Relaxed structures: TiNF

One point defect at a time was put into TiNF: F interstitial; Ti interstitial. The perfect cell has 30 atoms. Its lattice was held, and the atoms relaxed.

A neutral F interstitial in TiNF (I41md), 30-atom cell, relaxed in PBEsol (Quantum ESPRESSO):
31
Lattice="-5.7793 -1.9264 -4.9495 -5.7793 -1.9264 4.9495 -1.9264 5.7793 4.9495" pbc="T T T"
F -7.625 -1.985 -1.384
N -5.72 -0.019 -0.797
N -1.748 0.029 -0.74
F -10.619 -1.922 0.362
Ti -9.637 -0.205 1.021
Ti -1.815 -0.059 1.044
Ti -5.729 0.047 0.999
F -9.607 1.842 1.017
F -5.692 1.997 1.017
F -5.799 -1.93 1.074
F -1.76 1.878 1.275
N -3.764 -0.011 1.615
N -7.708 0.109 1.646
N -7.582 3.741 1.782
F -9.063 -1.936 1.909
F -5.733 -0.016 3.177
Ti -3.791 -0.008 3.447
Ti -7.652 -0.002 3.461
Ti -11.468 0.054 3.587
Ti -7.615 3.807 3.577
Ti -3.765 3.791 3.563
F -9.553 -0.014 3.721
F -1.838 3.878 3.671
F -5.687 3.812 3.753
N -7.599 1.846 4.24
N -3.694 1.877 4.152
N -11.409 1.969 4.193
Ti -7.632 1.879 6.044
Ti -11.528 2.119 6.009
N -9.536 1.811 6.709
N -5.718 2.01 6.732
